Monoclinic VNbO4 from first principles

VNbO4 was modelled from AlNbO4 (C2/m) by replacing Al by V.

How was it computed?
r2SCAN: meta-GGA DFT (VASP), gave the structure
PBEsol: plane-wave DFT (VASP), relaxed for itself
PET-OMat-S: machine-learned potential, relaxed for itself

Computing times, on virtual CPUs of a shared Intel Xeon server
Method | k-points | One run
r2SCAN (VASP) | 8×8×5 | not given
r2SCAN (GPAW) | 8×8×5 | 30 min on 8 CPUs
PBEsol (VASP) | 8×8×5 | not given
MVS (VASP) | 8×8×5 | not given
PET-OMat-S | n/a | under 1 s on 1 CPU
PBEsol+DMFT (w2dynamics) | 10×10×6 | not given
One run is the wall time to compute the 12-atom cell from scratch, at fixed geometry with those k-points, plus any analysis of its bands, orbitals and charges, which differs between methods. DMFT's k-points and times are for primitive cells, which can have fewer atoms, and one run covers its bands and all the iterations of its loop.

The spins were started parallel, and another order may lie lower.

Where are the atoms?
data_VNbO4
_symmetry_space_group_name_H-M 'C2/m'
_symmetry_Int_Tables_number 12
_cell_length_a 12.626
_cell_length_b 3.821
_cell_length_c 6.667
_cell_angle_alpha 90
_cell_angle_beta 107.92
_cell_angle_gamma 90
loop_
_atom_site_label
_atom_site_fract_x
_atom_site_fract_y
_atom_site_fract_z
O1 0.0536 0 0.3637
O2 0.1403 0 0.0131
O3 0.2561 0 0.6435
O4 0.3641 0 0.2968
V1 0.2 0 0.3116
Nb1 0.1023 0 0.7275

What does the calculation predict?
Property | Method and value
Band gap (eV) | r2SCAN gives 0.58, PBEsol gives 0.00
Formation energy (eV/atom) | r2SCAN gives −2.869, PBEsol gives −2.605
Spin moment per atom (μB) | r2SCAN gives 0.33, PBEsol gives 0.33
Volume per atom (Å³) | r2SCAN gives 12.75, PBEsol gives 12.42, PET-OMat-S gives 13.45
Bulk modulus (GPa) | PET-OMat-S gives 155

In r2SCAN the valence edge is mainly V d; the conduction edge is mainly V d. The hybrid HSE06 in the program VASP has no result, as it failed a test of convergence. Dynamical mean-field theory (PBEsol+DMFT in w2dynamics; U = 3.1 eV and J = 0.48 eV on Nb d; U = 5.8 eV and J = 0.64 eV on V d; a static U of 8 eV on O p) describes the paramagnet at 600 K. Such results depend on U and J, and a gap is typically 0.6 eV off. The paramagnet is an insulator, whose states are 88% V and Nb d just below the gap and 93% just above. It has a gap of about 1.3 eV and unscreened d moments of up to 1.9 μB.

What has been measured?
A sample of this composition has been made, with a cell that fits P42/mnm (Ding et al., 2023).

What is known of its stability?
At 0 K, PET-OMat-S finds no imaginary vibration at the zone centre.